Relaxed structures: K3NaCr2O8

Hydrostatic pressure was applied to K3NaCr2O8. The atoms and the lattice relaxed at each pressure.

K3NaCr2O8 (P-3m1), relaxed in r2SCAN (VASP):
{"group": "P-3m1", "cell": {"a": 5.822, "c": 7.487}, "sites": [["Cr", "2d", "1/3", "2/3", 0.2763], ["K", "1b", 0, 0, 0.5], ["K", "2d", "1/3", "2/3", 0.84], ["Na", "1a", 0, 0, 0], ["O", "2d", "1/3", "2/3", 0.495], ["O", "6i", 0.1791, 0.3583, 0.1975]]}

K3NaCr2O8 (P-3m1), at 1.5 GPa, relaxed in r2SCAN (VASP):
{"group": "P-3m1", "cell": {"a": 5.739, "c": 7.41}, "sites": [["Cr", "2d", "1/3", "2/3", 0.2795], ["K", "1b", 0, 0, 0.5], ["K", "2d", "1/3", "2/3", 0.8446], ["Na", "1a", 0, 0, 0], ["O", "2d", "1/3", "2/3", 0.5002], ["O", "6i", 0.1774, 0.3548, 0.1992]]}

K3NaCr2O8 (P-3m1), at 3 GPa, relaxed in r2SCAN (VASP):
{"group": "P-3m1", "cell": {"a": 5.67, "c": 7.348}, "sites": [["Cr", "2d", "1/3", "2/3", 0.2823], ["K", "1b", 0, 0, 0.5], ["K", "2d", "1/3", "2/3", 0.8485], ["Na", "1a", 0, 0, 0], ["O", "2d", "1/3", "2/3", 0.5046], ["O", "6i", 0.176, 0.352, 0.2006]]}

K3NaCr2O8 (P-3m1), at 4.5 GPa, relaxed in r2SCAN (VASP):
{"group": "P-3m1", "cell": {"a": 5.612, "c": 7.296}, "sites": [["Cr", "2d", "1/3", "2/3", 0.2847], ["K", "1b", 0, 0, 0.5], ["K", "2d", "1/3", "2/3", 0.8519], ["Na", "1a", 0, 0, 0], ["O", "2d", "1/3", "2/3", 0.5085], ["O", "6i", 0.1748, 0.3497, 0.2018]]}

K3NaCr2O8 (P-3m1), at 4.5 GPa, relaxed in PBE (VASP):
{"group": "P-3m1", "cell": {"a": 5.705, "c": 7.375}, "sites": [["Cr", "2d", "1/3", "2/3", 0.2822], ["K", "1b", 0, 0, 0.5], ["K", "2d", "1/3", "2/3", 0.8463], ["Na", "1a", 0, 0, 0], ["O", "2d", "1/3", "2/3", 0.5034], ["O", "6i", 0.1768, 0.3535, 0.2014]]}

K3NaCr2O8 (P-3m1), at 6 GPa, relaxed in r2SCAN (VASP):
{"group": "P-3m1", "cell": {"a": 5.56, "c": 7.252}, "sites": [["Cr", "2d", "1/3", "2/3", 0.2869], ["K", "1b", 0, 0, 0.5], ["K", "2d", "1/3", "2/3", 0.855], ["Na", "1a", 0, 0, 0], ["O", "2d", "1/3", "2/3", 0.5119], ["O", "6i", 0.1738, 0.3476, 0.2029]]}
